Relaxed structures: Co2Cu5Al

In Co2Cu5Al, a fraction x of the Cu atoms was replaced by Ag. Every composition used one cell of 8 atoms with 5 of these sites, and the atoms and the lattice relaxed.

Co2Cu5Al (Pmm2), spin-polarized, relaxed in PBEsol (GPAW):
{"group": "Pmm2", "cell": {"a": 2.558, "b": 3.512, "c": 10.154}, "sites": [["Al", "1d", 0.5, 0.5, 0.3793], ["Co", "1a", 0, 0, 0.4988], ["Co", "1d", 0.5, 0.5, 0.1238], ["Cu", "1a", 0, 0, 0.0003], ["Cu", "1a", 0, 0, 0.2455], ["Cu", "1a", 0, 0, 0.7494], ["Cu", "1d", 0.5, 0.5, 0.6273], ["Cu", "1d", 0.5, 0.5, 0.8757]]}

Co2Cu2Ag3Al (P4mm), spin-polarized, relaxed in PBEsol (GPAW):
{"group": "P4mm", "cell": {"a": 2.753, "c": 14.206}, "sites": [["Ag", "1a", 0, 0, 0.2485], ["Ag", "1b", 0.5, 0.5, 0.6187], ["Ag", "1b", 0.5, 0.5, 0.879], ["Al", "1b", 0.5, 0.5, 0.3913], ["Co", "1a", 0, 0, 0.4881], ["Co", "1b", 0.5, 0.5, 0.1158], ["Cu", "1a", 0, 0, 0.0103], ["Cu", "1a", 0, 0, 0.7483]]}

Co2CuAg4Al (P4mm), spin-polarized, unstable to distortion according to a learned potential, relaxed in PBEsol (GPAW):
{"group": "P4mm", "cell": {"a": 2.781, "c": 14.602}, "sites": [["Ag", "1a", 0, 0, 0.003], ["Ag", "1a", 0, 0, 0.2547], ["Ag", "1a", 0, 0, 0.7531], ["Ag", "1b", 0.5, 0.5, 0.609], ["Al", "1b", 0.5, 0.5, 0.3914], ["Co", "1a", 0, 0, 0.4831], ["Co", "1b", 0.5, 0.5, 0.1277], ["Cu", "1b", 0.5, 0.5, 0.878]]}

Co2Ag5Al (P4mm), spin-polarized, unstable to distortion according to a learned potential, relaxed in PBEsol (GPAW):
{"group": "P4mm", "cell": {"a": 2.809, "c": 14.951}, "sites": [["Ag", "1a", 0, 0, 0.0176], ["Ag", "1a", 0, 0, 0.2596], ["Ag", "1a", 0, 0, 0.7385], ["Ag", "1b", 0.5, 0.5, 0.5999], ["Ag", "1b", 0.5, 0.5, 0.8777], ["Al", "1b", 0.5, 0.5, 0.3908], ["Co", "1a", 0, 0, 0.4785], ["Co", "1b", 0.5, 0.5, 0.1374]]}
